Crystal record: SrFI (P63/mmc)

SrFI was derived from SrFBr (P63/mmc; itself a randomly generated crystal) by replacing Br by I.

PBEsol: plane-wave DFT (Quantum ESPRESSO), gave the structure
HSE06: hybrid DFT (VASP), at the PBEsol geometry
SevenNet-l3i5: machine-learned potential, relaxed for itself
GLLB-SC: DFT with a model potential (GPAW), at the PBEsol geometry

Computing times, on virtual CPUs of a shared server
Method | k-points | One run
PBEsol (Quantum ESPRESSO) | 8×8×3 | 2.5 min on 1 CPU
GLLB-SC (GPAW) | 8×8×3 | not given
HSE06 (VASP) | 4×4×2 | not given
SevenNet-l3i5 | n/a | under 1 s on 1 CPU
One run is the wall time to compute the 6-atom cell from scratch, at fixed geometry with those k-points, plus any analysis of its bands, orbitals and charges, which differs between methods.

Spin-orbit coupling is left out of the properties listed below, though the crystal holds I. The formation energy's elemental references include the I2 molecule.

The crystal is hexagonal (P63/mmc). Its primitive cell in extended XYZ format, in Å:
6
Lattice="4.2028 0 0 -2.1014 3.6397 0 0 0 9.9233" pbc="T T T"
F 0 2.426 2.481
F 2.101 1.213 7.442
I 0 0 0
I 0 0 4.962
Sr 2.101 1.213 2.481
Sr 0 2.426 7.442

At 0 K, PBEsol finds no imaginary vibration at the zone centre.

Band gap (eV): PBEsol gives 3.59, HSE06 gives 4.80, GLLB-SC gives 6.40
Formation energy (eV/atom): PBEsol gives −2.921, SevenNet-l3i5 gives −2.861
Volume per atom (Å³): PBEsol gives 25.30, SevenNet-l3i5 gives 27.36
Bulk modulus (GPa): PBEsol gives 41, SevenNet-l3i5 gives 36
Harmonic-mean electron mass (m_e): PBEsol gives 0.429, GLLB-SC gives 0.469
Harmonic-mean hole mass (m_e): PBEsol gives 0.67, GLLB-SC gives 0.76
Shear modulus (GPa): PBEsol gives 23, SevenNet-l3i5 gives 18
Debye temperature from elasticity (K): PBEsol gives 239, SevenNet-l3i5 gives 217

In PBEsol the gap is direct; the valence edge is mainly I p; the conduction edge is mainly Sr d and Sr s.

A sample of this composition has been made, with a cell that fits P4/nmm (quoted by Kanchana et al., 2003).